Computed properties of Zn4TeS3 (Pm)

Zn4TeS3 was derived from BeTe (R-3m) by replacing 75% of the Te by S in an ordered pattern, then replacing Be by Zn.

Structure relaxed by r2SCAN+rVV10 in our DFT code. Also run on that structure: the hybrid HSE06 (our DFT code). Relaxed separately: rVV10 (our DFT code).

Computing times, on virtual CPUs of a shared AMD EPYC server
Method | k-points | One run
r2SCAN+rVV10 (our DFT code) | 9×6×5 | 1.8 min on 1 CPU
rVV10 (our DFT code) | 9×6×5 | 93 s on 1 CPU
r2SCAN (our DFT code) | 9×6×5 | 72 s on 1 CPU
OFR2 (VASP) | 9×6×5 | not given
HSE06 (our DFT code) | 5×3×3 | 76 s on 1 CPU
DD-r2SCANH (our DFT code) | 5×3×3 | 58 s on 2 CPUs
One run is the wall time to compute the 8-atom cell from scratch, at fixed geometry with those k-points, plus any analysis of its bands, orbitals and charges, which differs between methods. One run of DD-r2SCANH (our DFT code) leaves out the run for its permittivity.

An atom moved by 1.3 Å as the cell relaxed, so its bonds may not be those that it was built with. The cell's proportions changed by 29% as it relaxed. Spin-orbit coupling is left out of the properties listed below, though the crystal holds Te. The formation energy's elemental references include the S8 molecule.

The crystal is monoclinic (Pm). Its primitive cell in JSON:
{"lattice_angstrom": [[3.9517, 0.0, 0.0], [0.0, 6.476, 0.8505], [0.0, -1.2108, 6.7308]], "species": ["Zn", "Zn", "Zn", "Zn", "S", "S", "S", "Te"], "fractional": [[0.0, 0.1708, 0.1921], [0.5, 0.63, 0.3299], [0.5, 0.3506, 0.6999], [0.0, 0.8636, 0.7777], [0.0, 0.2236, 0.8375], [0.5, 0.7133, 0.664], [0.5, 0.276, 0.3491], [0.0, 0.7719, 0.1499]]}

At 0 K, r2SCAN+rVV10 finds no imaginary vibration at the zone centre.

Band gap (eV): r2SCAN+rVV10 gives 1.48, HSE06 gives 2.04, rVV10 gives 0.68
Formation energy (eV/atom): r2SCAN+rVV10 gives −0.794, rVV10 gives −0.697
Volume per atom (Å³): r2SCAN+rVV10 gives 22.04, rVV10 gives 23.13
Bulk modulus (GPa): rVV10 gives 34

In r2SCAN+rVV10 the gap is direct; the valence edge is mainly Te p; the conduction edge is mainly Zn s and S s.